Relaxed structures: IrCoNiCu

Films of IrCoNiCu with (110) faces were cut to different thicknesses. Each has the bulk's composition, and bare surfaces. Indices refer to the conventional cell of the ordered crystal (Pmm2). The in-plane lattice was held at the bulk's, and all atoms relaxed.

The (110) surface of IrCoNiCu (Pmm2), 4.2 Å film, spin-polarized, relaxed in PBE (Quantum ESPRESSO):
8
Lattice="5.1476 0 0 0 4.4558 0 0 0 15.1202" pbc="T T F"
Cu 3.842 0.634 6.397
Ir 1.265 0.668 6.55
Co 5.142 2.848 6.567
Ni 2.62 2.858 6.554
Ni 2.62 1.422 8.566
Co 5.142 1.432 8.553
Ir 1.265 3.612 8.57
Cu 3.842 3.646 8.723

The (110) surface of IrCoNiCu (Pmm2), 6.4 Å film, spin-polarized, relaxed in PBE (Quantum ESPRESSO):
12
Lattice="5.1476 0 0 0 4.4558 0 0 0 17.2405" pbc="T T F"
Cu 3.846 0.634 6.411
Ir 1.27 0.651 6.53
Ni 2.602 2.845 6.548
Co 0.003 2.849 6.556
Co 0.002 1.368 8.62
Ni 2.643 1.368 8.62
Ir 1.247 3.596 8.62
Cu 3.832 3.596 8.62
Ir 1.27 2.085 10.71
Co 0.003 4.343 10.685
Ni 2.602 4.347 10.692
Cu 3.846 2.102 10.829

The (110) surface of IrCoNiCu (Pmm2), 8.5 Å film, spin-polarized, relaxed in PBE (Quantum ESPRESSO):
16
Lattice="5.1476 0 0 0 4.4558 0 0 0 19.3607" pbc="T T F"
Cu 3.846 0.646 6.405
Ir 1.272 0.664 6.526
Co 0.004 2.856 6.565
Ni 2.602 2.859 6.554
Co 0.009 1.387 8.585
Ni 2.624 1.371 8.611
Ir 1.249 3.613 8.627
Cu 3.837 3.619 8.633
Ir 1.249 2.035 10.734
Cu 3.837 2.029 10.728
Ni 2.624 4.278 10.749
Co 0.009 4.261 10.776
Ir 1.272 0.528 12.835
Co 0.004 2.792 12.795
Ni 2.602 2.789 12.806
Cu 3.846 0.546 12.956
